CsRbNi2F8 (P4/nmm)

The starting structure is that of RbFeF4 (P21212), with Fe replaced by Ni, and the Rb on one of its sites replaced by Cs.

VASP relaxed the atoms and the lattice in PBE+U, with PBE PAW potentials (F, Ni_pv, Rb_sv, Cs_sv), a 520 eV cutoff, Gaussian smearing of 0.05 eV, U = 6.2 eV on Ni d and 3×3×4 k-points along the computed cell's own vectors. r2SCAN was run once at that geometry, with no U, from the same starting spins. The spins are collinear and spin–orbit coupling is left out, so no moment has an orbital part. An atom's moment is the part within a sphere round it, so the atoms' moments needn't add up to the cell's. In a test, such moments on V to Ni lay typically 0.2 to 0.4 μB from measured ordered moments. In a test, a search of spin orders like the one below ended with antiparallel spins for three in four known antiferromagnets, and with parallel ones for seven in eight ferromagnets.

Computing times, on virtual CPUs of a shared server
Method | k-points | Work | Runs | Total CPU time
PBE+U (VASP) | 3×3×4 | 1 cell of 24 atoms, relaxed | 14 | 29 h
r2SCAN (VASP) | 3×3×4 | 1 cell of 24 atoms, fixed geometry | 1 | 2 h
A total includes any relaxation, mostly from another method's geometry, and further runs for band edges, spin states, other properties or references, whose cells and meshes can differ.

A machine-learned potential finds that the relaxed structure, once disturbed, distorts and gains about 6 meV per atom or more. The PBE+U formation energy is against the pure elements, each relaxed by the same method but with no U on Ni. It includes the fitted corrections of Wang et al. (2021) that the Materials Project uses: −0.462 eV for each F and −2.541 eV for each Ni. In a test on known compounds, such values lay typically 0.05 eV per atom from measured enthalpies, and over 0.18 in one case of ten. It doesn't show whether the crystal is stable against other compounds.

The crystal is tetragonal (P4/nmm). Its 24-atom cell in POSCAR format:
CsRbNi2F8
1.0
7.7132 0 0
0 7.7132 0
0 0 6.3402
F Ni Rb Cs
16 4 2 2
Direct
0.5 0.2549 0.0648
0.7549 0 0.0648
0 0.2451 0.9352
0.7098 0.7902 0.7179
0.2451 0 0.0648
0.7902 0.7098 0.2821
0.2902 0.2098 0.7179
0.7451 0.5 0.9352
0.2902 0.7902 0.7179
0 0.7549 0.9352
0.2098 0.2902 0.2821
0.5 0.7451 0.0648
0.2098 0.7098 0.2821
0.2549 0.5 0.9352
0.7098 0.2098 0.7179
0.7902 0.2902 0.2821
0.75 0.75 0
0.25 0.25 0
0.75 0.25 0
0.25 0.75 0
0.5 0 0.4406
0 0.5 0.5594
0 0 0.5
0.5 0.5 0.5

Spin moments in μB, in the same order of atoms:
PBE+U: 0.00 0.00 0.00 0.14 0.00 0.14 0.14 0.00 −0.14 0.00 0.14 0.00 −0.14 0.00 −0.14 −0.14 2.30 2.30 −2.30 −2.30 0.00 0.00 0.00 0.00
r2SCAN: 0.00 0.00 0.00 0.17 0.00 0.17 0.17 0.00 −0.17 0.00 0.17 0.00 −0.17 0.00 −0.17 −0.17 2.14 2.14 −2.14 −2.14 0.00 0.00 0.00 0.00

Property | Method and value
Net spin moment of the 24-atom cell | PBE+U gives 0.00 μB, r2SCAN gives 0.00 μB
Formation energy | PBE+U gives −2.350 eV/atom
Volume | PBE+U gives 15.72 Å³ per atom

In PBE+U the state given has antiparallel spins that cancel, and a gap at the computed k-points. Its spins started with sizes of 3 μB on Ni. The crystal was first relaxed from a start with parallel spins, and two other patterns of signs were then tried at that geometry. The lower lay 92 meV per atom of Ni below the first state, so it was relaxed in its turn and is the one given. The first had parallel spins, with a net moment of 12.00 μB for this cell. An order that wasn't tried may lie lower. The same was done from low starting moments on Ni, which ended 6 meV per atom higher, with up to 1.2 μB on Ni. The relaxation kept the symmetry of the atoms and their starting spins. Any distortions of under 0.02 Å were then averaged out. The crystal started in the space group P21212 and ended in P4/nmm. That change may belong to this one state at 0 K, and need not be seen in a sample.